Relaxed structures: Sn4Ge3Si5

One point defect at a time was put into Sn4Ge3Si5: Si vacancy (site 1 of 5); Ge-on-Si antisite (site 2 of 5); Ge vacancy (next to 3 Si and 1 Sn). The perfect cell has 36 atoms. Its lattice was held, and the atoms relaxed.

A neutral Si vacancy (site 1 of 5) in Sn4Ge3Si5 (Cm), 36-atom cell, spin-polarized, relaxed in PBEsol (VASP):
35
Lattice="-5.0747 -6.2013 0.0017 -5.0747 6.2013 0.0017 -5.0697 0 -15.2157" pbc="T T T"
Si -8.526 -2.155 -15.163
Sn -6.903 0 -15.177
Si -8.526 2.155 -15.163
Sn -12.337 -1.667 -15.132
Sn -12.337 1.667 -15.132
Ge -10.184 -2.045 -13.371
Ge -4.885 0 -13.401
Ge -10.184 2.045 -13.371
Si -10.122 -4.135 -12.072
Si -10.122 4.135 -12.072
Si -10.085 0 -12.04
Ge -8.495 -4.12 -10.263
Sn -12.007 0 -10.257
Ge -8.495 4.12 -10.263
Sn -6.918 -2.062 -10.232
Ge -8.486 0 -10.211
Sn -6.918 2.062 -10.232
Si -5.018 -2.076 -8.445
Si -10.116 0 -8.425
Si -5.018 2.076 -8.445
Sn -10.03 -2.071 -6.892
Sn -4.998 0 -6.927
Sn -10.03 2.071 -6.892
Si -6.872 -4.158 -5.075
Si -6.885 0 -5.072
Si -3.066 0 -5.114
Si -6.872 4.158 -5.075
Si -8.132 -2.087 -5.043
Si -8.132 2.087 -5.043
Sn -4.95 0 -3.26
Sn -4.977 -4.24 -3.198
Sn -4.977 4.24 -3.198
Ge -5.167 -2.081 -1.655
Ge -5.167 2.081 -1.655
Ge -9.643 0 -1.384

A neutral Ge-on-Si antisite (site 2 of 5) in Sn4Ge3Si5 (Cm), 36-atom cell, relaxed in PBEsol (VASP):
36
Lattice="-5.0747 -6.2013 0.0017 -5.0747 6.2013 0.0017 -5.0697 0 -15.2157" pbc="T T T"
Sn -12.075 -2.068 -15.113
Si -8.51 -2.066 -15.129
Si -13.583 0 -15.112
Sn -7 0 -15.103
Sn -12.075 2.068 -15.113
Si -8.51 2.066 -15.129
Ge -10.108 -2.068 -13.317
Ge -5.034 0 -13.302
Ge -10.108 2.068 -13.317
Si -10.112 -4.127 -12.014
Si -10.113 0 -12.024
Si -10.112 4.127 -12.014
Ge -8.476 0 -10.256
Ge -8.496 -4.131 -10.229
Sn -6.926 -2.071 -10.226
Sn -12.017 0 -10.247
Sn -6.926 2.071 -10.226
Ge -8.496 4.131 -10.229
Si -5.034 -2.06 -8.439
Ge -10.111 0 -8.418
Si -5.034 2.06 -8.439
Sn -10.055 -2.101 -6.888
Sn -4.982 0 -6.917
Sn -10.055 2.101 -6.888
Si -6.884 -4.133 -5.076
Si -8.146 -2.07 -5.077
Si -6.886 0 -5.094
Si -3.072 0 -5.098
Si -8.146 2.07 -5.077
Si -6.884 4.133 -5.076
Sn -4.981 -4.14 -3.263
Sn -4.982 0 -3.282
Sn -4.981 4.14 -3.263
Ge -5.056 -2.063 -1.699
Ge -10.13 0 -1.679
Ge -5.056 2.063 -1.699

A neutral Ge vacancy (next to 3 Si and 1 Sn) in Sn4Ge3Si5 (Cm), 36-atom cell, spin-polarized, relaxed in PBEsol (VASP):
35
Lattice="-5.0747 -6.2013 0.0017 -5.0747 6.2013 0.0017 -5.0697 0 -15.2157" pbc="T T T"
Sn -12.283 -1.676 -15.19
Sn -6.89 0 -15.211
Sn -12.283 1.676 -15.19
Ge -10.14 -2.054 -13.429
Si -4.977 0 -13.419
Ge -10.14 2.054 -13.429
Si -10.062 -4.169 -12.151
Si -10.062 4.169 -12.151
Si -10.034 0 -12.093
Ge -8.441 -4.132 -10.332
Sn -6.868 -2.063 -10.307
Sn -11.94 0 -10.297
Ge -8.436 0 -10.264
Sn -6.868 2.063 -10.307
Ge -8.441 4.132 -10.332
Si -4.969 -2.083 -8.513
Si -10.053 0 -8.462
Si -4.969 2.083 -8.513
Sn -4.953 0 -6.999
Sn -9.977 -2.078 -6.936
Sn -9.977 2.078 -6.936
Si -3.02 0 -5.177
Si -6.821 -4.16 -5.117
Si -8.084 -2.085 -5.079
Si -6.835 0 -5.137
Si -8.084 2.085 -5.079
Si -6.821 4.16 -5.117
Sn -4.904 0 -3.325
Sn -4.93 -4.276 -3.227
Sn -4.93 4.276 -3.227
Ge -5.123 -2.084 -1.719
Ge -5.123 2.084 -1.719
Ge -9.562 0 -1.337
Si -3.416 -2.161 -0.008
Si -3.416 2.161 -0.008
